Crystal record: AgNaAl2Te4 (I-4)

This crystal was modelled from AgCuAl2Te4 (I-4) by replacing Cu by Na.

Method
VASP relaxed the cell in PBEsol, with PBE PAW potentials (Na_pv, Al, Ag, Te), a 520 eV cutoff, Gaussian smearing of 0.1 eV. That geometry also served for the hybrid HSE06 (VASP). A copy was also relaxed with the machine-learned potential PET-OMat-S.

Computing times, on virtual CPUs of a shared Intel Xeon server
Method | k-points | One run
PBEsol (VASP) | 8×8×8 | not given
r2SCAN (GPAW) | 8×8×8 | 5.8 min on 8 CPUs
DD-r2SCANH (VASP) | 5×5×5 | not given
HSE06 (VASP) | 8×8×8 | not given
PET-OMat-S | n/a | under 1 s on 1 CPU
One run is the wall time to compute the 8-atom cell from scratch, at fixed geometry with those k-points, plus any analysis of its bands, orbitals and charges, which differs between methods. HSE06 (VASP) takes its exact exchange from every second k-point along each axis. One run of DD-r2SCANH (VASP) leaves out the run for its permittivity.

Spin-orbit coupling is left out of the properties listed below, though the crystal holds Te.

Structure
data_AgNaAl2Te4
_symmetry_space_group_name_H-M 'I-4'
_symmetry_Int_Tables_number 82
_cell_length_a 6.582
_cell_length_b 6.582
_cell_length_c 11.73
_cell_angle_alpha 90
_cell_angle_beta 90
_cell_angle_gamma 90
loop_
_atom_site_label
_atom_site_fract_x
_atom_site_fract_y
_atom_site_fract_z
Al1 0 0 0.5
Al2 0 0.5 0.25
Na1 0.5 0 0.25
Ag1 0 0 0
Te1 0.2373 0.283 0.1185

Na has 4 Te at 2.97 Å; Al has 4 Te at 2.62 to 2.64 Å; Ag has 4 Te at 2.80 Å.

Stability
At 0 K, PET-OMat-S finds a vibration that is very soft or unstable.

Properties
Property | Method and value
Band gap (eV) | PBEsol gives 1.44, HSE06 gives 2.39
Formation energy (eV/atom) | PBEsol gives −0.433, PET-OMat-S gives −0.514
Volume per atom (Å³) | PBEsol gives 31.76, PET-OMat-S gives 33.23
Bulk modulus (GPa) | PET-OMat-S gives 33
Harmonic-mean electron mass (m_e) | PBEsol gives 0.146
Harmonic-mean hole mass (m_e) | PBEsol gives 0.36

In PBEsol the gap is direct; the valence edge is mainly Te p; the conduction edge is mainly Te s, Ag s and Al s.